Crystal record: HfMo4CN4 (Imm2)

HfMo4CN4 was built from HfZr4CN4 (Imm2; itself made from ZrN by substitution) by replacing Zr by Mo.

Method
The geometry is from PBEsol (VASP, 520 eV cutoff) under symmetry constraints. Values from the machine-learned potential PET-MAD-S 1.6 follow a separate relaxation.

Computing times, on virtual CPUs of a shared Intel Xeon server
Method | k-points | One run
PBEsol (VASP) | 10×10×10 | 2.3 min on 6 CPUs
SCAN (VASP) | 10×10×10 | 3.3 min on 12 CPUs
PET-MAD-S 1.6 | n/a | under 1 s on 1 CPU
One run is the wall time to compute the 10-atom cell from scratch, at fixed geometry with those k-points, plus any analysis of its bands, orbitals and charges, which differs between methods.

A machine-learned potential finds that this structure, once disturbed, distorts and gains at least 36 meV per atom. The formation energy's elemental references include diamond-cubic C. The density of states is a broadened average over interpolated bands, and can be 20% or more from the value at the Fermi level itself.

Structure
The crystal is orthorhombic, Imm2 (No. 44), with a = 3.021 Å, b = 4.228 Å, c = 16.355 Å. Its sites are C 2a (0, 0, 0.6124); N 2a (0, 0, 0.9959), 2a (0, 0, 0.1868), 2a (0, 0, 0.8070), 2a (0, 0, 0.3821); Mo 2b (0, 1/2, 0.0241), 2b (1/2, 0, 0.0892), 2b (0, 1/2, 0.2129), 2b (1/2, 0, 0.2864); Hf 2b (0, 1/2, 0.4031).

Properties
Property | Method and value
Formation energy (eV/atom) | PBEsol gives −0.607, PET-MAD-S 1.6 gives −0.565
Volume per atom (Å³) | PBEsol gives 10.44, PET-MAD-S 1.6 gives 10.75
Density of states at E_F (states/eV per atom) | PBEsol gives 0.51

It has no band gap in PBEsol, and the states at the Fermi level are mainly Mo d.

Stability
At 0 K, PET-MAD-S 1.6 finds it unstable, with imaginary vibration at the zone centre (down to 99i cm⁻¹).